Relaxed structures from a DFT study of Zr on Si's site in SiO2 (P3221)

They can include metastable forms and reference structures, such as a clean host or a free molecule. Learned potentials proposed many of the starting structures, and made any amorphous part.

A periodic cell (O108Si53Zr, charge -1, atomic moments summing to 0.6 μB), relaxed in r2SCAN:
162
Lattice="7.3794 -4.2605 -10.8317 0 8.521 -10.8317 7.3794 4.2605 10.8317" pbc="T T T"
O 8.189 5.404 -17.036
O 5.708 3.594 -16.897
Si 6.263 2.219 -16.277
O 7.745 2.43 -15.669
O 7.694 6.377 -14.706
Si 8.731 1.985 -14.461
Si 11.086 6.277 -14.495
Si 6.15 6.4 -14.279
O 8.177 0.621 -13.792
O 10.59 4.917 -13.79
O 5.68 4.972 -13.706
O 8.723 3.135 -13.318
O 11.139 7.428 -13.349
O 6.06 7.539 -13.131
Si 9.652 4.274 -12.653
Si 7.234 0 -12.636
Si 4.742 4.275 -12.595
O 6.284 1.13 -11.98
O 8.711 5.395 -11.981
O 3.759 5.354 -11.923
O 13.062 7.808 -11.568
O 8.176 -0.621 -11.478
O 5.696 3.638 -11.458
O 10.579 3.636 -11.488
O 3.21 7.866 -11.483
O 8.117 7.91 -11.479
Si 6.211 2.254 -10.821
Si 3.707 6.507 -10.777
Si 8.652 6.529 -10.836
O 7.675 2.476 -10.191
O 5.184 6.723 -10.167
O 10.119 6.77 -10.203
O 10.135 1.719 -9.718
O 5.193 1.787 -9.657
O 7.66 6.021 -9.669
O 12.597 5.998 -9.73
O 7.745 -2.432 -9.604
O 2.703 6.023 -9.61
Si 1.137 6.157 -9.191
Si 11.154 6.27 -9.063
Si 6.264 -2.219 -8.996
Si 3.742 2.038 -9
Si 8.695 1.98 -9.041
Si 6.207 6.258 -9.01
O 3.463 8.962 -8.672
O 8.175 0.622 -8.353
O 10.655 4.883 -8.409
O 8.188 9.151 -8.389
O 13.086 9.188 -8.376
O 5.704 4.879 -8.345
O 0.806 7.382 -8.245
O 8.778 3.124 -7.904
O 6.32 7.383 -7.863
O 11.249 7.395 -7.908
O 6.278 -1.09 -7.84
O 3.8 3.163 -7.842
Si 9.716 4.258 -7.255
Si 7.205 0.055 -7.184
Si 4.719 4.323 -7.187
Zr 2.116 8.52 -7.222
Si 7.252 8.521 -7.221
Si 12.183 8.521 -7.22
O 11.181 1.098 -6.599
O 6.255 1.24 -6.629
O 8.794 5.413 -6.618
O 13.657 5.352 -6.602
O 3.798 5.5 -6.59
O 6.32 9.659 -6.578
O 11.248 9.647 -6.531
O 0.792 3.637 -6.089
O 10.629 3.616 -6.088
O 8.187 7.89 -6.052
O 3.275 -0.623 -6.033
O 5.622 3.693 -5.996
O 8.082 -0.487 -5.944
O 3.458 8.078 -5.767
Si 3.774 -2.009 -5.377
Si 11.122 2.223 -5.441
Si 1.314 2.28 -5.4
Si 6.182 2.302 -5.41
Si 8.749 6.51 -5.433
Si 3.83 6.589 -5.366
Si 8.517 -1.895 -5.253
O 10.081 -1.76 -4.83
O 7.645 2.537 -4.769
O 12.574 2.474 -4.783
O 5.359 6.593 -4.83
O 10.223 6.75 -4.817
O 5.217 -1.736 -4.71
O 2.756 2.542 -4.725
O 5.201 1.738 -4.252
O 10.1 1.742 -4.283
O 5.183 10.32 -4.275
O 7.814 5.94 -4.242
O 2.842 6.01 -4.194
O 12.667 5.997 -4.239
O 10.119 10.273 -4.237
Si 3.76 1.998 -3.576
Si 8.652 2.004 -3.619
Si 13.591 2.007 -3.619
Si 6.324 6.122 -3.65
Si 11.198 6.253 -3.624
Si 8.652 10.514 -3.604
O 3.2 0.622 -2.957
O 8.097 0.641 -2.963
O 13.077 0.623 -2.982
O 5.781 4.747 -3.01
O 10.654 4.883 -2.966
O 8.117 9.134 -2.959
O 8.78 3.121 -2.455
O 13.664 3.132 -2.46
O 6.339 7.229 -2.48
O 11.243 7.383 -2.469
O 8.71 11.649 -2.46
O 3.878 3.083 -2.381
Si 2.274 -0.012 -1.79
Si 12.123 -0.015 -1.846
Si 7.166 0.072 -1.765
Si 4.82 4.259 -1.806
Si 9.716 4.26 -1.804
Si 7.165 8.448 -1.844
O 6.056 9.501 -1.31
O 3.878 5.436 -1.23
O 8.781 5.401 -1.154
O 1.347 1.129 -1.126
O 11.246 1.138 -1.138
O 6.339 1.292 -1.131
O 10.651 3.637 -0.641
O 5.78 3.772 -0.601
O 8.093 7.88 -0.644
Si 6.15 10.64 -0.162
Si 1.352 2.275 0.02
Si 11.199 2.268 0.016
Si 6.324 2.398 0.04
Si 3.76 6.521 -0.036
Si 8.652 6.517 0.011
O 7.695 10.659 0.261
O 2.842 2.509 0.587
O 12.668 2.524 0.63
O 7.815 2.577 0.631
O 5.201 6.782 0.64
O 10.099 6.781 0.674
O 10.226 1.771 1.211
O 5.361 1.928 1.221
O 7.645 5.982 1.16
Si 3.832 1.93 1.758
Si 8.75 2.01 1.824
Si 6.181 6.22 1.8
O 8.084 9.009 2.336
O 5.62 4.829 2.385
O 10.628 4.905 2.479
O 3.799 3.02 2.982
O 8.792 3.108 3.008
O 6.253 7.284 3.016
Si 4.719 4.198 3.577
Si 9.715 4.263 3.646
Si 7.205 8.467 3.574
O 8.776 5.395 4.296
O 5.705 3.642 4.735
Si 6.207 2.262 5.401
O 7.66 2.5 6.06
O 7.676 6.046 6.583

A periodic cell (O48Si23Zr, charge -2), relaxed in r2SCAN:
72
Lattice="-4.9196 -8.521 0 -9.8392 0 0 0 0 -10.8317" pbc="T T T"
Si -13.393 -6.26 -10.827
Si -8.505 -6.343 -10.82
Si -10.894 -2.026 -10.828
O -7.049 -6.052 -10.188
O -11.926 -5.991 -10.227
O -9.428 -1.817 -10.249
O -4.557 -1.79 -10.214
O -7.034 -2.81 -10.003
O -9.493 -6.879 -9.681
O -4.587 -6.696 -9.661
O -2.093 -2.486 -9.673
Si -8.33 -2.285 -9.069
Si -10.972 -6.627 -9.047
Si -6.033 -6.446 -8.988
Si -3.546 -2.214 -9.034
O -11.568 -8.003 -8.559
O -9.004 -3.695 -8.471
O -6.539 -7.794 -8.276
O -4.077 -3.566 -8.334
O -10.831 -5.492 -7.9
O -5.981 -5.263 -7.887
O -3.504 -1.036 -7.944
Si -9.976 -4.252 -7.302
Si -7.547 -8.44 -7.177
Si -5.076 -4.119 -7.192
Zr -7.959 -0.308 -7.207
O -9.666 -1.164 -6.867
O -13.517 -6.949 -6.829
O -8.538 -7.276 -6.649
O -10.997 -3.207 -6.643
O -6.042 -2.96 -6.613
O -9.044 -4.802 -6.066
O -4.238 -4.629 -5.904
O -1.935 -0.544 -5.881
Si -10.727 -1.851 -5.694
O -6.684 -0.619 -5.708
Si -3.657 -6.091 -5.5
Si -8.577 -6.204 -5.444
Si -6.038 -2.011 -5.276
O -12.038 -5.978 -4.804
O -7.117 -6.033 -4.774
O -4.534 -1.849 -4.741
O -9.466 -1.828 -4.602
O -4.614 -6.745 -4.355
O -1.943 -2.488 -4.43
O -9.581 -6.725 -4.284
O -6.977 -2.693 -4.139
Si -11.048 -6.505 -3.652
Si -6.038 -6.486 -3.663
Si -3.346 -2.314 -3.735
Si -8.449 -2.373 -3.529
O -11.547 -7.88 -2.971
O -3.812 -3.718 -3.036
O -6.479 -7.836 -2.918
O -8.958 -3.762 -2.88
O -5.887 -5.311 -2.566
O -10.964 -5.411 -2.462
O -3.346 -1.196 -2.535
O -8.346 -1.252 -2.355
Si -4.869 -4.229 -1.936
Si -9.99 -4.324 -1.783
Si -7.478 -0.033 -1.773
Si -2.499 -0.035 -1.827
O -5.729 -2.987 -1.4
O -8.395 -7.447 -1.171
O -10.905 -3.154 -1.163
O -13.358 -7.435 -1.111
O -4.079 -4.902 -0.693
O -9.101 -4.992 -0.62
O -6.481 -0.606 -0.643
O -1.576 -0.638 -0.648
Si -5.976 -2.05 -0.106

A periodic cell (O108Si53Zr, charge -2), relaxed in r2SCAN:
162
Lattice="7.3794 -4.2605 -10.8317 0 8.521 -10.8317 7.3794 4.2605 10.8317" pbc="T T T"
O 7.53 3.141 -17.569
Si 6.443 2.412 -16.454
O 7.667 2.405 -15.321
O 7.725 6.17 -15.126
Si 6.263 6.289 -14.482
Si 11.1 6.306 -14.47
Si 8.733 1.873 -14.297
O 5.898 4.865 -13.834
O 10.553 4.934 -13.822
O 8.258 0.478 -13.629
O 6.269 7.432 -13.327
O 11.208 7.404 -13.282
O 8.888 2.994 -13.129
Si 4.885 4.25 -12.74
Si 7.192 -0.065 -12.561
Si 9.735 4.251 -12.61
O 3.975 5.457 -12.192
O 6.263 1.118 -11.974
O 8.742 5.345 -11.956
O 5.733 3.645 -11.496
O 10.762 3.72 -11.469
O 3.262 7.853 -11.48
O 8.132 7.867 -11.491
O 13.116 7.885 -11.499
O 8.026 -0.694 -11.331
Si 3.779 6.428 -10.912
Si 6.242 2.267 -10.842
Si 8.675 6.5 -10.831
Si 8.68 -2.039 -10.736
O 7.717 2.496 -10.23
O 5.205 6.694 -10.189
O 10.141 6.766 -10.224
O 2.744 5.706 -9.93
O 10.189 1.823 -9.69
O 12.615 6.066 -9.67
O 7.706 -2.578 -9.555
O 5.263 1.808 -9.639
O 7.682 6.02 -9.649
Si 8.723 2.035 -9.055
Si 1.433 6.274 -9.059
Si 3.8 2.033 -9
Si 6.216 6.269 -9.013
Si 11.157 6.314 -9.044
Si 6.257 -2.229 -8.922
O 3.222 9.055 -8.538
O 8.206 0.67 -8.376
O 10.637 4.933 -8.391
O 8.219 9.167 -8.364
O 5.721 4.91 -8.301
O 13.061 9.216 -8.251
O 8.759 3.174 -7.913
O 6.313 7.428 -7.894
O 11.158 7.472 -7.928
O 6.331 -1.042 -7.82
O 3.855 3.142 -7.829
Si 7.234 0.14 -7.195
Si 4.746 4.308 -7.161
Si 9.707 4.292 -7.242
Zr 1.807 8.272 -7.233
Si 7.26 8.54 -7.22
Si 12.053 8.575 -7.151
O 8.625 -2.623 -6.789
O 6.252 1.312 -6.662
O 11.234 1.142 -6.643
O 13.601 5.317 -6.585
O 8.755 5.409 -6.582
O 6.331 9.683 -6.573
O 11.076 9.771 -6.641
O 3.781 5.431 -6.543
O 10.629 3.63 -6.097
O 0.833 3.7 -6.079
O 8.17 7.898 -6.05
O 3.219 -0.545 -5.989
O 5.652 3.73 -5.951
O 8.109 -0.278 -5.896
O 12.736 7.948 -5.857
O 3.082 7.833 -5.781
Si 8.671 -1.75 -5.47
Si 11.156 2.248 -5.467
Si 3.722 -1.969 -5.41
Si 1.311 2.322 -5.424
Si 6.201 2.323 -5.397
Si 8.725 6.523 -5.408
Si 3.72 6.466 -5.284
O 5.194 -1.789 -4.783
O 10.143 -1.629 -4.797
O 2.774 2.513 -4.765
O 12.599 2.471 -4.793
O 10.182 6.745 -4.799
O 7.658 2.539 -4.743
O 5.234 6.69 -4.747
O 12.73 6.001 -4.397
O 5.213 1.741 -4.253
O 10.132 1.744 -4.321
O 5.18 10.286 -4.273
O 7.723 6.015 -4.244
O 10.113 10.297 -4.243
O 2.82 5.821 -4.099
Si 11.321 6.248 -3.741
Si 3.759 2.002 -3.592
Si 8.707 2.022 -3.624
Si 13.601 2.001 -3.623
Si 6.262 6.221 -3.603
Si 8.662 10.528 -3.584
O 13.107 0.596 -2.997
O 10.755 4.888 -3.023
O 8.15 9.139 -2.95
O 3.213 0.638 -2.936
O 8.199 0.656 -2.936
O 5.772 4.832 -2.948
O 11.341 7.374 -2.555
O 8.858 3.151 -2.48
O 3.863 3.118 -2.427
O 13.625 3.086 -2.424
O 6.31 7.341 -2.438
O 8.732 11.648 -2.427
Si 9.817 4.296 -1.86
Si 2.304 -0.013 -1.761
Si 7.224 0.015 -1.819
Si 12.181 -0.003 -1.812
Si 4.798 4.266 -1.791
Si 7.219 8.502 -1.788
O 6.317 1.177 -1.168
O 3.885 5.441 -1.171
O 8.873 5.435 -1.21
O 6.244 9.623 -1.17
O 1.373 1.115 -1.085
O 11.289 1.167 -1.148
O 10.723 3.672 -0.666
O 5.727 3.667 -0.615
O 8.16 7.883 -0.634
Si 6.246 2.278 0.018
Si 11.22 2.295 0.009
Si 8.739 6.515 -0.014
Si 3.842 6.566 -0.008
Si 6.266 10.763 -0.008
O 7.715 2.506 0.648
O 2.775 2.554 0.647
O 5.302 6.748 0.64
O 7.741 10.957 0.551
O 12.658 2.517 0.704
O 10.184 6.767 0.653
O 10.178 1.811 1.148
O 7.741 5.942 1.124
O 5.251 1.773 1.163
Si 3.759 1.927 1.799
Si 8.727 2.028 1.813
Si 6.298 6.216 1.801
O 5.742 4.827 2.411
O 8.161 9.117 2.375
O 10.664 4.908 2.482
O 3.871 3.066 2.965
O 8.787 3.154 2.972
O 6.379 7.303 2.977
Si 4.784 4.232 3.573
Si 9.7 4.307 3.634
Si 7.242 8.554 3.572
O 8.749 5.451 4.245
O 5.714 3.658 4.77
Si 6.209 2.272 5.423
O 7.651 2.517 6.097
O 7.692 6.076 6.579

A periodic cell (O48Si23Zr), relaxed in HSE06:
72
Lattice="-4.9196 -8.521 0 -9.8392 0 0 0 0 -10.8317" pbc="T T T"
Si -13.428 -6.229 -10.821
Si -6.113 -1.972 -10.792
O -11.931 -5.956 -10.29
O -9.53 -2.003 -10.331
O -6.998 -5.973 -10.163
O -4.664 -1.696 -10.148
O -9.455 -6.707 -9.698
O -2.202 -2.542 -9.74
O -4.528 -6.681 -9.58
O -7.094 -2.54 -9.635
Si -10.948 -6.538 -9.144
Si -8.618 -2.495 -9.102
Si -6.007 -6.433 -8.968
Si -3.616 -2.222 -9.043
O -11.487 -7.965 -8.666
O -9.087 -3.918 -8.506
O -6.492 -7.83 -8.332
O -4.146 -3.568 -8.344
O -10.967 -5.552 -7.852
O -8.789 -1.446 -7.903
O -3.451 -1.092 -7.914
O -5.981 -5.309 -7.807
Si -10.002 -4.401 -7.26
Si -5.087 -4.13 -7.165
Zr -7.713 -0.008 -7.212
Si -2.502 -0.005 -7.216
O -10.894 -3.22 -6.619
O -6.05 -2.977 -6.572
O -8.371 -7.437 -6.522
O -13.705 -7.083 -6.532
O -9.062 -4.963 -6.079
O -1.577 -0.702 -6.095
O -4.173 -4.616 -5.918
O -6.559 -0.561 -5.76
Si -10.92 -2.095 -5.46
Si -8.533 -6.313 -5.387
Si -3.697 -6.039 -5.329
Si -6.021 -1.989 -5.281
O -9.438 -1.844 -4.855
O -12.011 -5.995 -4.797
O -7.118 -6.002 -4.689
O -4.523 -1.825 -4.736
O -9.581 -6.84 -4.282
O -2.066 -2.554 -4.26
O -4.605 -6.537 -4.101
O -7.002 -2.564 -4.13
Si -11.028 -6.556 -3.639
Si -8.502 -2.29 -3.607
Si -3.51 -2.301 -3.584
Si -6.095 -6.433 -3.522
O -11.587 -7.901 -2.959
O -9.067 -3.657 -2.986
O -6.508 -7.867 -2.929
O -4.078 -3.647 -2.905
O -10.896 -5.46 -2.471
O -8.521 -1.134 -2.478
O -3.436 -1.144 -2.462
O -6.085 -5.314 -2.365
Si -9.989 -4.302 -1.837
Si -5.069 -4.218 -1.764
Si -7.597 0 -1.797
Si -2.524 -0.001 -1.795
O -11.011 -3.206 -1.243
O -13.439 -7.381 -1.123
O -8.359 -7.375 -1.14
O -5.981 -3.059 -1.137
O -9.006 -4.875 -0.689
O -1.604 -0.66 -0.65
O -4.156 -4.862 -0.607
O -6.678 -0.625 -0.629
Si -11.022 -2.1 -0.073
Si -8.439 -6.224 -0.013

A periodic cell (O48Si23Zr, charge -1, net moment 1 μB), relaxed in HSE06:
72
Lattice="-4.9196 -8.521 0 -9.8392 0 0 0 0 -10.8317" pbc="T T T"
Si -13.414 -6.262 -10.79
Si -6.112 -1.962 -10.755
O -9.5 -2.123 -10.501
O -11.924 -6.048 -10.229
O -6.987 -5.943 -10.203
O -4.638 -1.722 -10.156
O -2.176 -2.55 -9.759
O -9.415 -6.658 -9.69
O -4.553 -6.674 -9.574
O -7.108 -2.495 -9.605
Si -10.913 -6.644 -9.094
Si -8.664 -2.39 -9.143
Si -6.029 -6.41 -8.98
Si -3.59 -2.234 -9.047
O -11.275 -8.13 -8.686
O -9.095 -3.803 -8.472
O -6.54 -7.793 -8.345
O -4.101 -3.583 -8.338
O -8.973 -1.187 -8.173
O -3.434 -1.094 -7.933
O -10.908 -5.587 -7.845
O -6.006 -5.268 -7.838
Si -9.99 -4.395 -7.267
Si -5.073 -4.13 -7.168
Zr -7.678 -0.008 -7.222
Si -2.505 -0.002 -7.219
O -10.924 -3.256 -6.6
O -5.989 -2.939 -6.587
O -8.353 -7.429 -6.506
O -13.882 -7.331 -6.283
O -9.02 -4.941 -6.094
O -1.623 -0.732 -6.09
O -4.181 -4.722 -5.959
O -6.361 -0.398 -5.751
Si -10.948 -2.115 -5.457
Si -8.509 -6.292 -5.388
Si -3.743 -6.138 -5.299
Si -5.995 -1.882 -5.339
O -9.472 -1.851 -4.863
O -12.028 -6.032 -4.834
O -7.096 -5.981 -4.673
O -4.497 -1.865 -4.743
O -9.558 -6.806 -4.282
O -2.068 -2.583 -4.235
O -7.005 -2.476 -4.201
O -4.58 -6.418 -3.945
Si -11.032 -6.563 -3.683
Si -8.495 -2.259 -3.644
Si -3.518 -2.322 -3.573
Si -6.103 -6.395 -3.472
O -9.036 -3.63 -2.997
O -11.568 -7.886 -2.947
O -6.522 -7.85 -2.925
O -4.104 -3.645 -2.868
O -10.901 -5.441 -2.535
O -8.521 -1.108 -2.507
O -3.444 -1.144 -2.467
O -6.144 -5.298 -2.29
Si -9.997 -4.292 -1.886
Si -7.585 0 -1.802
Si -2.534 -0.002 -1.8
Si -5.074 -4.231 -1.718
O -11.073 -3.228 -1.317
O -13.437 -7.409 -1.099
O -8.366 -7.38 -1.138
O -5.98 -3.08 -1.075
O -9.03 -4.881 -0.736
O -1.608 -0.678 -0.67
O -6.652 -0.638 -0.656
O -4.117 -4.889 -0.602
Si -11.027 -2.135 -0.132
Si -8.44 -6.203 -0.031

A periodic cell (O48Si23Zr, charge -2), relaxed in HSE06:
72
Lattice="-4.9196 -8.521 0 -9.8392 0 0 0 0 -10.8317" pbc="T T T"
Si -8.505 -6.353 -10.819
O -7.058 -6.061 -10.174
O -11.933 -5.98 -10.226
O -9.451 -1.818 -10.243
O -4.577 -1.801 -10.194
O -7.056 -2.791 -10.012
O -9.503 -6.879 -9.691
O -4.589 -6.693 -9.671
O -2.11 -2.489 -9.682
Si -10.973 -6.609 -9.053
Si -8.342 -2.268 -9.074
Si -6.028 -6.444 -8.989
Si -3.551 -2.211 -9.029
O -11.568 -7.977 -8.559
O -8.995 -3.682 -8.47
O -6.514 -7.79 -8.266
O -4.06 -3.554 -8.306
O -3.495 -1.017 -7.964
O -10.822 -5.474 -7.911
O -5.966 -5.26 -7.895
Si -9.961 -4.243 -7.307
Si -7.534 -8.44 -7.184
Si -5.07 -4.121 -7.187
Zr -7.951 -0.302 -7.224
O -13.52 -6.963 -6.809
O -9.627 -1.172 -6.817
O -8.526 -7.283 -6.652
O -10.979 -3.208 -6.639
O -6.042 -2.974 -6.611
O -9.026 -4.81 -6.087
O -4.244 -4.641 -5.903
O -1.919 -0.556 -5.905
Si -10.71 -1.856 -5.691
O -6.693 -0.64 -5.732
Si -8.578 -6.209 -5.455
Si -3.668 -6.098 -5.49
Si -6.053 -2.023 -5.28
O -12.054 -5.981 -4.795
O -7.13 -6.039 -4.765
O -4.557 -1.848 -4.736
O -1.968 -2.488 -4.451
O -9.5 -1.835 -4.549
O -4.63 -6.746 -4.355
O -9.596 -6.724 -4.312
O -6.992 -2.691 -4.14
Si -11.048 -6.499 -3.658
Si -6.047 -6.48 -3.66
Si -3.358 -2.307 -3.745
Si -8.452 -2.367 -3.511
O -11.537 -7.871 -2.97
O -3.815 -3.705 -3.031
O -6.48 -7.826 -2.91
O -8.943 -3.752 -2.851
O -5.886 -5.3 -2.575
O -3.35 -1.183 -2.554
O -10.946 -5.407 -2.475
O -8.331 -1.24 -2.352
Si -4.867 -4.228 -1.938
Si -9.98 -4.329 -1.776
Si -7.462 -0.028 -1.773
Si -2.499 -0.039 -1.832
O -5.728 -2.997 -1.386
O -8.389 -7.46 -1.16
O -13.343 -7.439 -1.107
O -10.908 -3.177 -1.149
O -4.077 -4.914 -0.708
O -1.581 -0.657 -0.662
O -6.464 -0.608 -0.652
O -9.089 -5.005 -0.625
Si -5.983 -2.052 -0.105
Si -13.391 -6.261 0
Si -10.907 -2.038 0

A periodic cell (O48Si23Zr, charge +1, net moment 1 μB), relaxed in HSE06:
72
Lattice="-4.9196 -8.521 0 -9.8392 0 0 0 0 -10.8317" pbc="T T T"
Si -8.592 -6.234 -10.801
Si -6.026 -1.939 -10.789
O -9.512 -2.065 -10.459
O -12.035 -6.204 -10.187
O -7.196 -5.864 -10.092
O -4.648 -1.594 -10.023
O -7.059 -2.631 -9.753
O -2.178 -2.54 -9.75
O -9.578 -6.848 -9.667
O -4.713 -6.614 -9.72
Si -8.575 -2.514 -9.236
Si -11.031 -6.623 -9.027
Si -6.117 -6.343 -8.999
Si -3.567 -2.226 -9.003
O -9.084 -3.88 -8.534
O -6.557 -7.762 -8.37
O -4.125 -3.592 -8.372
O -11.61 -8.001 -8.253
O -8.715 -1.361 -8.128
O -10.965 -5.561 -7.825
O -6.005 -5.272 -7.795
O -3.285 -1.209 -7.777
Si -9.925 -4.453 -7.285
Si -5.088 -4.097 -7.185
Si -2.374 -0.031 -7.203
O -13.723 -6.982 -6.593
O -6.028 -2.913 -6.62
O -10.788 -3.3 -6.542
Zr -8.514 -0.345 -6.548
O -8.201 -7.625 -6.284
O -1.139 -0.692 -6.29
O -8.933 -5.085 -6.2
O -4.181 -4.539 -5.909
O -6.818 -0.628 -5.677
Si -10.841 -2.116 -5.479
Si -3.686 -5.964 -5.355
Si -8.462 -6.352 -5.332
Si -6.047 -1.99 -5.292
O -9.304 -1.818 -4.906
O -12.001 -5.981 -4.837
O -4.568 -1.707 -4.744
O -7.095 -5.924 -4.613
O -9.576 -6.782 -4.258
O -2.067 -2.34 -4.333
O -4.586 -6.548 -4.144
O -6.952 -2.703 -4.136
Si -11.046 -6.541 -3.654
Si -8.414 -2.365 -3.569
Si -3.524 -2.186 -3.618
Si -6.045 -6.38 -3.483
O -11.576 -7.899 -2.97
O -9.132 -3.674 -3.004
O -3.98 -3.598 -2.998
O -6.486 -7.804 -2.883
O -11 -5.432 -2.494
O -8.431 -1.19 -2.483
O -3.44 -1.07 -2.469
O -5.968 -5.254 -2.34
Si -7.45 -8.462 -1.77
Si -10.094 -4.291 -1.844
Si -4.914 -4.161 -1.801
Si -7.562 -0.007 -1.793
O -11.099 -3.145 -1.325
O -13.48 -7.425 -1.171
O -5.758 -2.954 -1.171
O -8.396 -7.337 -1.125
O -3.973 -4.84 -0.686
O -9.207 -4.897 -0.638
O -6.651 -0.588 -0.587
O -1.628 -0.618 -0.623
Si -1.201 -2.08 -0.115
Si -3.653 -6.273 -0.038

A periodic cell (O48Si23Zr, charge +2), relaxed in HSE06:
72
Lattice="-4.9196 -8.521 0 -9.8392 0 0 0 0 -10.8317" pbc="T T T"
Si -6.032 -1.965 -10.825
Si -10.817 -1.994 -10.67
O -11.897 -5.701 -10.29
O -4.548 -1.77 -10.252
O -7.03 -6.291 -10.16
O -9.559 -6.845 -9.7
O -9.457 -1.6 -9.695
O -4.412 -6.71 -9.629
O -6.954 -2.497 -9.574
O -2.073 -2.474 -9.607
Si -11.011 -6.453 -9.151
Si -5.94 -6.441 -9.049
Si -3.536 -2.113 -9.047
Si -8.371 -2.559 -8.9
O -11.884 -7.768 -8.779
O -9.004 -3.931 -8.451
O -6.081 -7.847 -8.195
O -4.053 -3.361 -8.185
O -3.404 -0.802 -8.117
Zr -13.568 -8.183 -8.02
O -5.835 -5.259 -8.008
O -10.912 -5.541 -7.82
O -8.27 -1.666 -7.371
Si -7.35 -8.422 -7.235
Si -9.979 -4.388 -7.202
Si -4.991 -4.168 -7.173
O -7.098 -1.004 -6.773
O -10.828 -3.131 -6.675
O -8.222 -7.23 -6.637
O -6.16 -3.286 -6.533
O -13.589 -7.202 -6.446
O -1.627 -0.687 -6.111
O -9.046 -4.872 -5.994
O -4.107 -4.745 -5.97
Si -6.338 -2.049 -5.559
Si -1.313 -2.126 -5.45
Si -8.458 -6.235 -5.374
Si -3.622 -6.098 -5.252
O -4.949 -1.573 -4.885
O -11.953 -5.969 -4.725
O -7.035 -5.983 -4.684
O -2.574 -2.653 -4.622
O -9.913 -1.846 -4.488
O -7.369 -2.302 -4.402
O -9.51 -6.811 -4.295
O -4.565 -6.588 -4.052
Si -3.879 -2.223 -3.792
Si -10.928 -6.496 -3.586
Si -6.076 -6.503 -3.497
Si -8.697 -2.2 -3.515
O -4.483 -3.559 -3.111
O -11.472 -7.879 -2.954
O -6.536 -7.943 -2.957
O -8.916 -3.642 -2.859
O -3.45 -1.235 -2.591
O -10.814 -5.377 -2.415
O -8.507 -1.059 -2.393
O -6.124 -5.445 -2.283
Si -12.416 -8.478 -1.797
Si -5.201 -4.217 -1.823
Si -2.512 -0.157 -1.842
Si -9.795 -4.337 -1.714
O -8.427 -7.649 -1.106
O -13.29 -7.288 -1.137
O -6.111 -3.103 -1.114
O -10.512 -3.182 -0.849
O -8.827 -5.08 -0.679
O -4.162 -4.777 -0.696
O -1.507 -0.738 -0.687
O -6.611 -0.603 -0.604
Si -13.322 -6.088 -0.089
Si -8.486 -6.484 -0.014

A periodic cell (O48Si23Zr, charge -3, net moment 1 μB), relaxed in HSE06:
72
Lattice="-4.9196 -8.521 0 -9.8392 0 0 0 0 -10.8317" pbc="T T T"
Si -3.638 -6.181 -10.822
Si -8.675 -6.243 -10.72
Si -6.06 -1.81 -10.48
O -9.5 -1.988 -10.447
O -4.376 -1.917 -10.349
O -12.033 -5.834 -10.249
O -7.187 -6.04 -10.119
O -7.189 -2.924 -9.93
O -4.686 -6.713 -9.707
O -9.696 -6.615 -9.576
O -2.046 -2.544 -9.602
Si -8.568 -2.524 -9.21
Si -6.099 -6.46 -9.009
Si -3.542 -2.266 -9.035
O -6.111 -0.992 -8.993
Si -11.247 -6.549 -8.893
O -9.128 -3.897 -8.548
O -6.532 -7.85 -8.324
O -4.137 -3.578 -8.312
O -8.688 -1.425 -8.08
O -6.021 -5.324 -7.865
O -11.233 -5.197 -7.883
O -3.395 -1.156 -7.864
Zr -7.196 -0.093 -7.612
Si -10.076 -4.288 -7.312
Si -5.084 -4.204 -7.173
Si -2.511 -0.011 -7.187
O -13.525 -7.395 -6.574
O -10.792 -3.04 -6.575
O -8.38 -7.431 -6.518
O -6.033 -3.098 -6.487
O -9.145 -4.964 -6.155
O -4.175 -4.844 -6.014
O -1.597 -0.6 -5.992
O -6.343 -0.54 -5.782
Si -3.695 -6.302 -5.462
Si -8.583 -6.275 -5.43
Si -10.842 -1.97 -5.396
Si -5.968 -1.98 -5.298
O -12.083 -6.052 -4.765
O -4.445 -1.977 -4.762
O -9.39 -1.729 -4.754
O -7.179 -5.944 -4.707
O -9.592 -6.788 -4.288
O -4.703 -6.651 -4.218
O -1.969 -2.49 -4.2
O -6.966 -2.505 -4.117
Si -11.051 -6.544 -3.652
Si -3.436 -2.266 -3.559
Si -6.109 -6.299 -3.543
Si -8.438 -2.216 -3.541
O -11.503 -7.879 -2.895
O -9.049 -3.574 -2.923
O -3.912 -3.561 -2.759
O -6.584 -7.604 -2.722
O -10.923 -5.371 -2.556
O -3.424 -0.983 -2.586
O -6.029 -5.051 -2.541
O -8.456 -1.075 -2.413
Si -10.032 -4.255 -1.835
Si -12.439 -8.474 -1.714
Si -7.532 -8.43 -1.717
Si -5.084 -4.009 -1.713
O -13.409 -7.3 -1.17
O -11.076 -3.175 -1.244
O -5.919 -2.802 -1.143
O -8.562 -7.439 -0.992
O -9.109 -4.912 -0.7
O -4.308 -4.847 -0.581
O -1.694 -0.665 -0.628
O -6.626 -0.527 -0.548
Si -11.022 -2.086 -0.048
